Relaxed structures: NiSnO3

Films of NiSnO3 were cut with (0001) or (10-11) faces. Each has the bulk's composition, and bare surfaces. Indices refer to the conventional cell of the ordered crystal (R-3). On the hexagonal axes of the simpler crystal in which Ni and Sn aren't told apart, (0001) is of the type {0001}. The in-plane lattice was held at the bulk's, and all atoms relaxed.

NiSnO3 (R-3), spin-polarized, relaxed in r2SCAN (VASP):
{"group": "R-3", "cell": {"a": 5.258, "c": 13.94}, "sites": [["Ni", "6c", 0, 0, 0.1473], ["O", "18f", 0.0008, 0.7003, 0.2504], ["Sn", "6c", 0, 0, 0.3541]]}

NiSnO3 (R-3), spin-polarized, relaxed in PBEsol (Quantum ESPRESSO):
{"group": "R-3", "cell": {"a": 5.253, "c": 13.839}, "sites": [["Ni", "6c", 0, 0, 0.1483], ["O", "18f", 0.0032, 0.7021, 0.7506], ["Sn", "6c", 0, 0, 0.3556]]}

NiSnO3 (R-3), spin-polarized, relaxed in WC (SIESTA):
{"group": "R-3", "cell": {"a": 5.292, "c": 13.832}, "sites": [["Ni", "6c", 0, 0, 0.1478], ["O", "18f", 0.0068, 0.7061, 0.7516], ["Sn", "6c", 0, 0, 0.3585]]}

The (0001) surface of NiSnO3 (R-3), 9.2 Å film, spin-polarized, relaxed in r2SCAN (VASP):
20
Lattice="5.2581 0 0 -2.629 4.5536 0 0 0 21.6084" pbc="T T F"
O 3.536 0.181 7.26
O 1.018 1.401 7.26
Sn 0 3.036 7.273
O 3.333 2.971 7.26
Ni 0 0 8.168
Ni 2.629 1.518 8.479
O -0.768 1.459 9.602
O 1.749 3.159 9.602
O -0.981 4.489 9.602
Sn 0 3.036 10.674
Sn 0 0 10.934
O 0.768 1.576 12.006
O -1.648 3.101 12.006
O 0.88 4.43 12.006
Ni 2.629 1.518 13.13
Ni 0 3.036 13.44
Sn 0 0 14.336
O 1.925 0.064 14.349
O 4.24 1.635 14.349
O 1.722 2.854 14.349

The (0001) surface of NiSnO3 (R-3), 9.2 Å film, spin-polarized, relaxed in PBEsol (Quantum ESPRESSO):
20
Lattice="5.2527 0 0 -2.6263 4.5489 0 0 0 21.6084" pbc="T T F"
O 3.55 0.206 7.3
O 1.03 1.372 7.3
Sn 0 3.033 7.315
O 3.299 2.971 7.3
Ni 0 0 8.2
Ni 2.626 1.516 8.494
O -0.785 1.459 9.593
O 1.756 3.14 9.593
O -0.971 4.499 9.593
Sn 0 3.033 10.672
Sn 0 0 10.937
O 0.785 1.574 12.016
O -1.656 3.082 12.016
O 0.871 4.442 12.016
Ni 2.626 1.516 13.115
Ni 0 3.033 13.408
Sn 0 0 14.293
O 1.953 0.061 14.309
O 4.223 1.661 14.309
O 1.703 2.827 14.309

The (0001) surface of NiSnO3 (R-3), 9.2 Å film, spin-polarized, relaxed in WC (SIESTA):
20
Lattice="5.2916 0 0 -2.6458 4.5826 0 0 0 21.6084" pbc="T T F"
O 3.574 0.22 7.285
O 1.049 1.377 7.285
O 3.314 2.985 7.285
Sn 0 3.055 7.393
Ni 0 0 8.165
Ni 2.646 1.528 8.497
O -0.795 1.485 9.561
O 1.757 3.152 9.561
O -0.963 4.528 9.561
Sn 0 3.055 10.696
Sn 0 0 10.912
O 0.795 1.57 12.047
O -1.683 3.109 12.047
O 0.889 4.486 12.047
Ni 2.646 1.528 13.112
Ni 0 3.055 13.444
Sn 0 0 14.215
O 1.978 0.07 14.324
O 4.242 1.678 14.324
O 1.717 2.835 14.324

The (10-11) surface of NiSnO3 (R-3), 8.6 Å film, spin-polarized, relaxed in r2SCAN (VASP):
20
Lattice="5.2581 0 0 -2.629 4.8884 0 0 0 21.2118" pbc="T T F"
O 3.551 1.176 6.539
Ni -0.115 1.868 7.169
O 1.401 3.234 7.405
Sn 0.123 4.801 7.779
O 0.839 0.46 8.139
O -0.791 2.921 8.699
Sn 2.603 3.604 9.031
O 3.732 0.173 9.538
Ni 0.003 1.505 10.013
O 1.837 2.307 10.411
O -1.837 4.611 10.801
Ni 2.626 0.525 11.198
O 4.155 1.857 11.674
Sn 2.655 3.315 12.18
O 0.791 3.997 12.513
O 1.79 1.57 13.073
Sn -0.123 2.118 13.433
O -1.401 3.685 13.807
Ni 2.744 0.162 14.043
O 4.337 0.854 14.672

The (10-11) surface of NiSnO3 (R-3), 8.6 Å film, spin-polarized, relaxed in PBEsol (Quantum ESPRESSO):
20
Lattice="5.2527 0 0 -2.6263 4.8557 0 0 0 21.2118" pbc="T T F"
O 3.639 1.18 6.505
Ni -0.12 1.869 7.219
O 1.425 3.183 7.4
Sn 0.157 4.768 7.744
O 0.866 0.436 8.087
O -0.747 2.883 8.761
Sn 2.622 3.573 9.035
O 3.74 0.196 9.534
Ni -0.003 1.502 10.035
O 1.826 2.272 10.42
O -1.826 4.6 10.792
Ni 2.63 0.515 11.177
O 4.139 1.821 11.678
Sn 2.631 3.299 12.177
O 0.747 3.989 12.451
O 1.761 1.58 13.125
Sn -0.157 2.104 13.468
O -1.425 3.689 13.812
Ni 2.747 0.147 13.993
O 4.24 0.837 14.706

The (10-11) surface of NiSnO3 (R-3), 8.6 Å film, spin-polarized, relaxed in WC (SIESTA):
20
Lattice="5.2916 0 0 -2.6458 4.8576 0 0 0 21.2118" pbc="T T F"
O 3.629 1.29 6.498
Ni -0.117 1.923 7.196
O 1.41 3.235 7.322
Sn 0.14 4.855 7.749
O 0.829 0.512 8.132
O -0.735 2.913 8.751
Sn 2.623 3.547 9.007
O 3.773 0.206 9.554
Ni 0.004 1.502 10.025
O 1.833 2.258 10.426
O -1.833 4.617 10.786
Ni 2.642 0.515 11.187
O 4.164 1.811 11.658
Sn 2.669 3.328 12.205
O 0.735 3.962 12.46
O 1.816 1.506 13.08
Sn -0.14 2.02 13.463
O -1.41 3.64 13.89
Ni 2.763 0.094 14.015
O 4.308 0.727 14.714
